Relaxed structures: Au5Ag4Zn4

One point defect at a time was put into Au5Ag4Zn4: Au-on-Ag antisite; Au vacancy (next to 8 Au and 4 Zn); Au interstitial. The perfect cell has 26 atoms. Its lattice was held, and the atoms relaxed.

A neutral Au-on-Ag antisite in Au5Ag4Zn4 (P-1), 26-atom cell, relaxed in r2SCAN:
26
Lattice="5.0603 -5.0603 2.0785 -5.0603 -5.0603 2.0785 0 0 -8.3139" pbc="T T T"
Au 0.736 -1.949 -6.251
Au -1.149 -4.17 -6.249
Zn 2.735 -3.692 -6.208
Ag -0.87 -6.205 -4.155
Au 3.078 -5.708 -4.161
Ag 0.868 -3.897 -4.163
Zn -1.405 -2.354 -4.229
Zn 1.409 -7.795 -4.127
Au -3.107 -4.373 -4.125
Au -0.017 -0.047 -4.141
Au -0.685 -8.141 -2.078
Zn -2.711 -6.416 -2.089
Ag 1.133 -5.927 -2.073
Ag -1.138 -4.101 -2.062
Zn 2.737 -3.7 -2.111
Au 0.774 -1.958 -2.054
Zn 1.301 -7.8 -0.028
Ag -0.928 -6.179 -0.013
Au 3.116 -5.893 0.001
Au -3.144 -4.291 -0.023
Ag 0.97 -3.938 0.015
Zn -1.337 -2.349 0.07
Au -0.784 -8.186 2.066
Zn -2.705 -6.372 2.093
Ag 1.144 -6.011 2.07
Au 5.041 -5.055 2.064

A neutral Au-on-Ag antisite in Au5Ag4Zn4 (P-1), 26-atom cell, relaxed in PBEsol:
26
Lattice="5.0349 -5.0351 2.0419 -5.035 -5.0352 2.0421 0.0001 -0.0001 -8.1683" pbc="T T T"
Au -1.16 -4.147 -6.131
Zn 2.71 -3.657 -6.121
Au 0.691 -1.935 -6.136
Zn 1.398 -7.74 -4.078
Ag -0.873 -6.181 -4.082
Au 3.085 -5.67 -4.082
Au -3.102 -4.375 -4.065
Ag 0.874 -3.881 -4.089
Zn -1.391 -2.347 -4.114
Au -0.01 -0.018 -4.08
Au -0.659 -8.115 -2.042
Zn -2.696 -6.41 -2.039
Ag 1.144 -5.908 -2.043
Ag -1.141 -4.134 -2.037
Zn 2.7 -3.654 -2.049
Au 0.681 -1.95 -2.027
Zn 1.36 -7.739 -0.01
Ag -0.889 -6.173 -0.008
Au 3.096 -5.748 -0.001
Au -3.115 -4.356 -0.02
Ag 0.909 -3.9 0.01
Zn -1.375 -2.345 0.033
Au -0.691 -8.136 2.036
Zn -2.683 -6.385 2.041
Ag 1.148 -5.938 2.042
Au 5.024 -5.037 2.038

A neutral Au vacancy (next to 8 Au and 4 Zn) in Au5Ag4Zn4 (P-1), 26-atom cell, relaxed in r2SCAN:
{"group": "P-1", "cell": {"a": 7.452, "b": 7.452, "c": 8.314, "alpha": 73.8, "beta": 73.8, "gamma": 85.54}, "sites": [["Ag", "2i", 0.2918, 0.5188, 0.0464], ["Ag", "2i", 0.2989, 0.5215, 0.5452], ["Ag", "2i", 0.4796, 0.2994, 0.3027], ["Ag", "2i", 0.4805, 0.291, 0.8105], ["Au", "1b", 0, 0, 0.5], ["Au", "2i", 0.1187, 0.7388, 0.2808], ["Au", "2i", 0.1189, 0.7341, 0.7893], ["Au", "2i", 0.2612, 0.1212, 0.6584], ["Au", "2i", 0.2645, 0.1166, 0.1526], ["Zn", "2i", 0.0952, 0.3655, 0.3859], ["Zn", "2i", 0.1002, 0.3401, 0.8908], ["Zn", "2i", 0.3384, 0.9006, 0.9393], ["Zn", "2i", 0.3669, 0.905, 0.4338]]}

A neutral Au vacancy (next to 8 Au and 4 Zn) in Au5Ag4Zn4 (P-1), 26-atom cell, relaxed in PBEsol:
{"group": "P-1", "cell": {"a": 7.408, "b": 7.408, "c": 8.168, "alpha": 74.0, "beta": 74.0, "gamma": 85.64}, "sites": [["Ag", "2i", 0.2939, 0.5229, 0.0455], ["Ag", "2i", 0.2992, 0.5234, 0.544], ["Ag", "2i", 0.4767, 0.2927, 0.8102], ["Ag", "2i", 0.4771, 0.2994, 0.304], ["Au", "1b", 0, 0, 0.5], ["Au", "2i", 0.1234, 0.7445, 0.2783], ["Au", "2i", 0.1242, 0.7409, 0.7862], ["Au", "2i", 0.2559, 0.1254, 0.6581], ["Au", "2i", 0.258, 0.1227, 0.1528], ["Zn", "2i", 0.0932, 0.3695, 0.3846], ["Zn", "2i", 0.0973, 0.35, 0.8892], ["Zn", "2i", 0.3478, 0.9037, 0.9365], ["Zn", "2i", 0.3702, 0.9059, 0.4319]]}

A neutral Au interstitial in Au5Ag4Zn4 (P-1), 26-atom cell, relaxed in r2SCAN (doubtful: the cell, or its vacuum, may be too small for this result):
{"group": "P-1", "cell": {"a": 7.452, "b": 7.452, "c": 8.314, "alpha": 73.8, "beta": 73.8, "gamma": 85.54}, "sites": [["Ag", "2i", 0.2996, 0.4658, 0.3135], ["Ag", "2i", 0.3101, 0.4794, 0.7991], ["Ag", "2i", 0.4691, 0.6995, 0.4592], ["Ag", "2i", 0.4777, 0.6914, 0.9566], ["Au", "1a", 0, 0, 0], ["Au", "2i", 0.0073, 0.0014, 0.6567], ["Au", "2i", 0.079, 0.6483, 0.5684], ["Au", "2i", 0.0859, 0.6255, 0.0735], ["Au", "2i", 0.3509, 0.0779, 0.3886], ["Au", "2i", 0.3733, 0.0856, 0.8844], ["Zn", "2i", 0.1568, 0.2914, 0.6532], ["Zn", "2i", 0.1586, 0.2742, 0.1199], ["Zn", "2i", 0.2743, 0.8353, 0.2042], ["Zn", "2i", 0.2943, 0.8478, 0.7285]]}

A neutral Au interstitial in Au5Ag4Zn4 (P-1), 26-atom cell, relaxed in PBEsol (doubtful: the cell, or its vacuum, may be too small for this result):
{"group": "P-1", "cell": {"a": 7.408, "b": 7.408, "c": 8.168, "alpha": 74.0, "beta": 74.0, "gamma": 85.64}, "sites": [["Ag", "2i", 0.3003, 0.4641, 0.3132], ["Ag", "2i", 0.3109, 0.4771, 0.8], ["Ag", "2i", 0.4669, 0.6985, 0.4595], ["Ag", "2i", 0.4757, 0.6909, 0.9577], ["Au", "1a", 0, 0, 0], ["Au", "2i", 0.0063, 0.0016, 0.6572], ["Au", "2i", 0.0771, 0.6477, 0.5694], ["Au", "2i", 0.0835, 0.6258, 0.0736], ["Au", "2i", 0.3519, 0.0763, 0.3901], ["Au", "2i", 0.3732, 0.083, 0.885], ["Zn", "2i", 0.1607, 0.2893, 0.6522], ["Zn", "2i", 0.1623, 0.2741, 0.1214], ["Zn", "2i", 0.2742, 0.8321, 0.2068], ["Zn", "2i", 0.2915, 0.8433, 0.73]]}
